Relaxed structures: BeFeNi2

Films of BeFeNi2 with (110) faces were cut to different thicknesses. Each has the bulk's composition, and bare surfaces. The in-plane lattice was held at the bulk's, and all atoms relaxed.

The (110) surface of BeFeNi2 (P4/mmm), 3.6 Å film, spin-polarized, relaxed in PBE (Quantum ESPRESSO):
8
Lattice="6.3051 0 0 0 3.58 0 0 0 14.7917" pbc="T T F"
Be 0 1.79 6.516
Ni 1.349 0 6.552
Ni 4.956 0 6.552
Fe 3.153 1.79 6.556
Fe 3.153 0 8.235
Ni 1.349 1.79 8.24
Ni 4.956 1.79 8.24
Be 0 0 8.276

The (110) surface of BeFeNi2 (P4/mmm), 5.4 Å film, spin-polarized, relaxed in PBE (Quantum ESPRESSO):
12
Lattice="6.3051 0 0 0 3.58 0 0 0 16.5834" pbc="T T F"
Ni 1.346 0 6.545
Ni 4.959 0 6.545
Be 0 1.79 6.517
Fe 3.153 1.79 6.54
Be 0 0 8.292
Fe 3.153 0 8.292
Ni 1.386 1.79 8.292
Ni 4.919 1.79 8.292
Ni 1.346 0 10.038
Ni 4.959 0 10.038
Fe 3.153 1.79 10.044
Be 0 1.79 10.066

The (110) surface of BeFeNi2 (P4/mmm), 7.2 Å film, spin-polarized, relaxed in PBE (Quantum ESPRESSO):
16
Lattice="6.3051 0 0 0 3.58 0 0 0 18.3751" pbc="T T F"
Be 0 1.79 6.515
Fe 3.153 1.79 6.549
Ni 1.343 0 6.553
Ni 4.962 0 6.553
Be 0 0 8.3
Fe 3.153 0 8.273
Ni 1.38 1.79 8.291
Ni 4.925 1.79 8.291
Ni 1.38 0 10.084
Ni 4.925 0 10.084
Be 0 1.79 10.075
Fe 3.153 1.79 10.102
Fe 3.153 0 11.826
Ni 1.343 1.79 11.822
Ni 4.962 1.79 11.822
Be 0 0 11.86
